Relaxed structures: TiCu

Biaxial strain was applied to TiCu in the (100) plane. Positive strain is tensile. The atoms and the rest of the lattice relaxed, so that the only stress is the imposed one.

TiCu (P4/nmm), relaxed in optB88-vdW (VASP):
{"group": "P4/nmm", "origin": 2, "cell": {"a": 3.113, "c": 5.897}, "sites": [["Cu", "2c", 0.25, 0.25, 0.389], ["Ti", "2c", 0.25, 0.25, 0.8564]]}

TiCu (P4/nmm), relaxed in GAM (VASP):
{"group": "P4/nmm", "origin": 2, "cell": {"a": 3.129, "c": 6.049}, "sites": [["Cu", "2c", 0.25, 0.25, 0.39], ["Ti", "2c", 0.25, 0.25, 0.8592]]}

TiCu (P4/nmm), -2.4% biaxial strain in the (100) plane, relaxed in r2SCAN (our DFT code):
{"group": "Pmmn", "origin": 2, "cell": {"a": 3.028, "b": 3.192, "c": 5.721}, "sites": [["Cu", "2b", 0.25, 0.75, 0.6105], ["Ti", "2b", 0.25, 0.75, 0.1462]]}

TiCu (P4/nmm), -2.4% biaxial strain in the (100) plane, relaxed in PBEsol (our DFT code):
{"group": "Pmmn", "origin": 2, "cell": {"a": 3.004, "b": 3.17, "c": 5.694}, "sites": [["Cu", "2b", 0.25, 0.75, 0.6108], ["Ti", "2b", 0.25, 0.75, 0.1454]]}

TiCu (P4/nmm), -2.4% biaxial strain in the (100) plane, relaxed in optB88-vdW (VASP):
{"group": "Pmmn", "origin": 2, "cell": {"a": 3.039, "b": 3.207, "c": 5.756}, "sites": [["Cu", "2b", 0.25, 0.75, 0.6121], ["Ti", "2b", 0.25, 0.75, 0.1439]]}

TiCu (P4/nmm), -2.4% biaxial strain in the (100) plane, relaxed in GAM (VASP):
{"group": "Pmmn", "origin": 2, "cell": {"a": 3.054, "b": 3.219, "c": 5.905}, "sites": [["Cu", "2b", 0.25, 0.75, 0.6107], ["Ti", "2b", 0.25, 0.75, 0.1415]]}

TiCu (P4/nmm), -2.4% biaxial strain in the (100) plane, relaxed in r2SCAN+D3(BJ)-ATM (our DFT code):
{"group": "Pmmn", "origin": 2, "cell": {"a": 3.015, "b": 3.179, "c": 5.699}, "sites": [["Cu", "2b", 0.25, 0.75, 0.6105], ["Ti", "2b", 0.25, 0.75, 0.1461]]}

TiCu (P4/nmm), -2.4% biaxial strain in the (100) plane, relaxed in HSE06 (our DFT code):
{"group": "Pmmn", "origin": 2, "cell": {"a": 3.034, "b": 3.192, "c": 5.756}, "sites": [["Cu", "2b", 0.25, 0.75, 0.6102], ["Ti", "2b", 0.25, 0.75, 0.1441]]}

TiCu (P4/nmm), -1.2% biaxial strain in the (100) plane, relaxed in r2SCAN (our DFT code):
{"group": "Pmmn", "origin": 2, "cell": {"a": 3.065, "b": 3.145, "c": 5.792}, "sites": [["Cu", "2b", 0.25, 0.75, 0.6097], ["Ti", "2b", 0.25, 0.75, 0.146]]}

TiCu (P4/nmm), -1.2% biaxial strain in the (100) plane, relaxed in PBEsol (our DFT code):
{"group": "Pmmn", "origin": 2, "cell": {"a": 3.041, "b": 3.122, "c": 5.764}, "sites": [["Cu", "2b", 0.25, 0.75, 0.6101], ["Ti", "2b", 0.25, 0.75, 0.1452]]}

TiCu (P4/nmm), -1.2% biaxial strain in the (100) plane, relaxed in optB88-vdW (VASP):
{"group": "Pmmn", "origin": 2, "cell": {"a": 3.076, "b": 3.158, "c": 5.827}, "sites": [["Cu", "2b", 0.25, 0.75, 0.6115], ["Ti", "2b", 0.25, 0.75, 0.1438]]}

TiCu (P4/nmm), -1.2% biaxial strain in the (100) plane, relaxed in GAM (VASP):
{"group": "Pmmn", "origin": 2, "cell": {"a": 3.092, "b": 3.172, "c": 5.977}, "sites": [["Cu", "2b", 0.25, 0.75, 0.6104], ["Ti", "2b", 0.25, 0.75, 0.1411]]}

TiCu (P4/nmm), -1.2% biaxial strain in the (100) plane, relaxed in r2SCAN+D3(BJ)-ATM (our DFT code):
{"group": "Pmmn", "origin": 2, "cell": {"a": 3.052, "b": 3.132, "c": 5.769}, "sites": [["Cu", "2b", 0.25, 0.75, 0.6097], ["Ti", "2b", 0.25, 0.75, 0.1459]]}

TiCu (P4/nmm), -1.2% biaxial strain in the (100) plane, relaxed in HSE06 (our DFT code):
{"group": "Pmmn", "origin": 2, "cell": {"a": 3.071, "b": 3.15, "c": 5.827}, "sites": [["Cu", "2b", 0.25, 0.75, 0.6098], ["Ti", "2b", 0.25, 0.75, 0.1436]]}

TiCu (P4/nmm), +1.2% biaxial strain in the (100) plane, relaxed in r2SCAN (our DFT code):
{"group": "Pmmn", "origin": 2, "cell": {"a": 3.058, "b": 3.139, "c": 5.932}, "sites": [["Cu", "2b", 0.25, 0.75, 0.6085], ["Ti", "2b", 0.25, 0.75, 0.1458]]}

TiCu (P4/nmm), +1.2% biaxial strain in the (100) plane, relaxed in PBEsol (our DFT code):
{"group": "Pmmn", "origin": 2, "cell": {"a": 3.034, "b": 3.115, "c": 5.904}, "sites": [["Cu", "2b", 0.25, 0.75, 0.609], ["Ti", "2b", 0.25, 0.75, 0.1451]]}

TiCu (P4/nmm), +1.2% biaxial strain in the (100) plane, relaxed in optB88-vdW (VASP):
{"group": "Pmmn", "origin": 2, "cell": {"a": 3.07, "b": 3.151, "c": 5.968}, "sites": [["Cu", "2b", 0.25, 0.75, 0.6107], ["Ti", "2b", 0.25, 0.75, 0.1435]]}

TiCu (P4/nmm), +1.2% biaxial strain in the (100) plane, relaxed in GAM (VASP):
{"group": "Pmmn", "origin": 2, "cell": {"a": 3.087, "b": 3.167, "c": 6.123}, "sites": [["Cu", "2b", 0.25, 0.75, 0.6097], ["Ti", "2b", 0.25, 0.75, 0.1405]]}

TiCu (P4/nmm), +1.2% biaxial strain in the (100) plane, relaxed in r2SCAN+D3(BJ)-ATM (our DFT code):
{"group": "Pmmn", "origin": 2, "cell": {"a": 3.045, "b": 3.126, "c": 5.909}, "sites": [["Cu", "2b", 0.25, 0.75, 0.6085], ["Ti", "2b", 0.25, 0.75, 0.1457]]}

TiCu (P4/nmm), +1.2% biaxial strain in the (100) plane, relaxed in HSE06 (our DFT code):
{"group": "Pmmn", "origin": 2, "cell": {"a": 3.069, "b": 3.146, "c": 5.968}, "sites": [["Cu", "2b", 0.25, 0.75, 0.6092], ["Ti", "2b", 0.25, 0.75, 0.1429]]}

TiCu (P4/nmm), +2.4% biaxial strain in the (100) plane, relaxed in r2SCAN (our DFT code):
{"group": "Pmmn", "origin": 2, "cell": {"a": 3.015, "b": 3.176, "c": 6.003}, "sites": [["Cu", "2b", 0.25, 0.75, 0.6081], ["Ti", "2b", 0.25, 0.75, 0.146]]}

TiCu (P4/nmm), +2.4% biaxial strain in the (100) plane, relaxed in PBEsol (our DFT code):
{"group": "Pmmn", "origin": 2, "cell": {"a": 2.991, "b": 3.152, "c": 5.974}, "sites": [["Cu", "2b", 0.25, 0.75, 0.6085], ["Ti", "2b", 0.25, 0.75, 0.1453]]}

TiCu (P4/nmm), +2.4% biaxial strain in the (100) plane, relaxed in optB88-vdW (VASP):
{"group": "Pmmn", "origin": 2, "cell": {"a": 3.028, "b": 3.188, "c": 6.039}, "sites": [["Cu", "2b", 0.25, 0.75, 0.6103], ["Ti", "2b", 0.25, 0.75, 0.1435]]}

TiCu (P4/nmm), +2.4% biaxial strain in the (100) plane, relaxed in GAM (VASP):
{"group": "Pmmn", "origin": 2, "cell": {"a": 3.048, "b": 3.204, "c": 6.195}, "sites": [["Cu", "2b", 0.25, 0.75, 0.6094], ["Ti", "2b", 0.25, 0.75, 0.1404]]}

TiCu (P4/nmm), +2.4% biaxial strain in the (100) plane, relaxed in r2SCAN+D3(BJ)-ATM (our DFT code):
{"group": "Pmmn", "origin": 2, "cell": {"a": 3.002, "b": 3.163, "c": 5.979}, "sites": [["Cu", "2b", 0.25, 0.75, 0.6081], ["Ti", "2b", 0.25, 0.75, 0.1459]]}

TiCu (P4/nmm), +2.4% biaxial strain in the (100) plane, relaxed in HSE06 (our DFT code):
{"group": "Pmmn", "origin": 2, "cell": {"a": 3.034, "b": 3.183, "c": 6.039}, "sites": [["Cu", "2b", 0.25, 0.75, 0.609], ["Ti", "2b", 0.25, 0.75, 0.1426]]}

TiCu (P4/nmm), +2.4% biaxial strain in the (100) plane, relaxed in LDA (SIESTA):
{"group": "Pmmn", "origin": 2, "cell": {"a": 2.948, "b": 3.101, "c": 5.919}, "sites": [["Cu", "2b", 0.25, 0.75, 0.6085], ["Ti", "2b", 0.25, 0.75, 0.145]]}

TiCu (P4/nmm), +2.4% biaxial strain in the (100) plane, other dimensions held, relaxed in r2SCAN (our DFT code):
{"group": "Pmmn", "origin": 2, "cell": {"a": 3.102, "b": 3.176, "c": 6.003}, "sites": [["Cu", "2b", 0.25, 0.75, 0.6085], ["Ti", "2b", 0.25, 0.75, 0.146]]}

TiCu (P4/nmm), +2.4% biaxial strain in the (100) plane, other dimensions held, relaxed in PBEsol (our DFT code):
{"group": "Pmmn", "origin": 2, "cell": {"a": 3.078, "b": 3.152, "c": 5.974}, "sites": [["Cu", "2b", 0.25, 0.75, 0.6089], ["Ti", "2b", 0.25, 0.75, 0.1453]]}

TiCu (P4/nmm), +2.4% biaxial strain in the (100) plane, other dimensions held, relaxed in optB88-vdW (VASP):
{"group": "Pmmn", "origin": 2, "cell": {"a": 3.113, "b": 3.188, "c": 6.039}, "sites": [["Cu", "2b", 0.25, 0.75, 0.611], ["Ti", "2b", 0.25, 0.75, 0.1434]]}

TiCu (P4/nmm), +2.4% biaxial strain in the (100) plane, other dimensions held, relaxed in GAM (VASP):
{"group": "Pmmn", "origin": 2, "cell": {"a": 3.129, "b": 3.204, "c": 6.195}, "sites": [["Cu", "2b", 0.25, 0.75, 0.61], ["Ti", "2b", 0.25, 0.75, 0.1401]]}

TiCu (P4/nmm), +2.4% biaxial strain in the (100) plane, other dimensions held, relaxed in r2SCAN+D3(BJ)-ATM (our DFT code):
{"group": "Pmmn", "origin": 2, "cell": {"a": 3.089, "b": 3.163, "c": 5.979}, "sites": [["Cu", "2b", 0.25, 0.75, 0.6085], ["Ti", "2b", 0.25, 0.75, 0.1459]]}

TiCu (P4/nmm), +2.4% biaxial strain in the (100) plane, other dimensions held, relaxed in HSE06 (our DFT code):
{"group": "Pmmn", "origin": 2, "cell": {"a": 3.109, "b": 3.183, "c": 6.039}, "sites": [["Cu", "2b", 0.25, 0.75, 0.6094], ["Ti", "2b", 0.25, 0.75, 0.1425]]}
